Computed properties of SnGe2HfO8 (Cmm2)

This crystal was built from SnGe2SiO8 (Cmm2; itself made from GeO2 by substitution) by replacing Si by Hf.

We optimised the atoms and lattice with plane-wave PBEsol in VASP, keeping the symmetry. We then ran the hybrid HSE06@PBE (GPAW) on the result. For comparison we relaxed it with the machine-learned potential PET-MAD-S 1.6.

Computing times, on virtual CPUs of a shared server
Method | k-points | One run
PBEsol (VASP) | 7×7×5 | not given
HSE06@PBE (GPAW) | 4×4×3 | 5.3 min on 4 CPUs
PET-MAD-S 1.6 | n/a | under 1 s on 1 CPU
One run is the wall time to compute the 12-atom cell from scratch, at fixed geometry with those k-points, plus any analysis of its bands, orbitals and charges, which differs between methods.

The crystal is orthorhombic (Cmm2). Its primitive cell in extended XYZ format, in Å:
12
Lattice="-3.2494 -3.2689 0 3.2494 -3.2689 0 0 0 6.1244" pbc="T T T"
O 0 -1.951 0.095
O 1.94 -3.269 1.446
O 0 -4.587 0.095
O -1.94 -3.269 1.446
O 0 -2.048 2.947
O 2.042 -3.269 4.703
O 0 -4.489 2.947
O -2.042 -3.269 4.703
Hf 0 0 3.016
Ge 0 -3.269 1.486
Ge 0 0 0.044
Sn 0 -3.269 4.631

Hf has 6 O at 2.05 to 2.07 Å; Sn has 6 O at 2.04 to 2.08 Å; Ge has 6 O at 1.90 to 1.95 Å.

Property | Method and value
Band gap (eV) | PBEsol gives 1.79, HSE06@PBE gives 3.60
Formation energy (eV/atom) | PBEsol gives −2.186
Volume per atom (Å³) | PBEsol gives 10.84, PET-MAD-S 1.6 gives 10.78
Bulk modulus (GPa) | PET-MAD-S 1.6 gives 223
Harmonic-mean electron mass (m_e) | PBEsol gives 0.272
Harmonic-mean hole mass (m_e) | PBEsol gives 1.63

In PBEsol the gap is direct; the valence edge is mainly O p; the conduction edge is mainly Ge s and O s.

At 0 K, PET-MAD-S 1.6 finds no imaginary vibration in a supercell of 48 atoms.